Relaxed structures: Ba2AgSn2

In Ba2AgSn2, a fraction x of the Ag atoms was replaced by Mg. Every composition used one cell of 10 atoms with 2 of these sites, and the atoms and the lattice relaxed.

Ba2AgSn2 (C2/m), relaxed in PBEsol (VASP):
{"group": "C2/m", "cell": {"a": 11.935, "b": 5.063, "c": 12.209, "beta": 118.75}, "sites": [["Ag", "4i", 0.1225, 0.5, 0.8511], ["Ba", "4i", 0.0809, 0, 0.3884], ["Ba", "4i", 0.1869, 0.5, 0.1691], ["Sn", "4i", 0.0862, 0, 0.9449], ["Sn", "4i", 0.1243, 0.5, 0.6142]]}

Ba2AgSn2 (C2/m), relaxed in r2SCAN (VASP) (doubtful: this method may have relaxed the cell to another structure than the given one):
{"group": "C2/m", "cell": {"a": 12.64, "b": 4.994, "c": 12.58, "beta": 117.6}, "sites": [["Ag", "4i", 0.0738, 0.5, 0.8204], ["Ba", "4i", 0.0942, 0, 0.3954], ["Ba", "4i", 0.2063, 0.5, 0.1531], ["Sn", "4i", 0.0527, 0, 0.9225], ["Sn", "4i", 0.1151, 0.5, 0.612]]}

Ba2MgSn2 (C2/m), relaxed in r2SCAN (VASP):
{"group": "C2/m", "cell": {"a": 12.516, "b": 5.235, "c": 12.423, "beta": 119.64}, "sites": [["Ba", "4i", 0.0019, 0.5, 0.827], ["Ba", "4i", 0.1824, 0.5, 0.6016], ["Mg", "4i", 0.2193, 0, 0.8649], ["Sn", "4i", 0.0101, 0, 0.3826], ["Sn", "4i", 0.1381, 0, 0.0594]]}
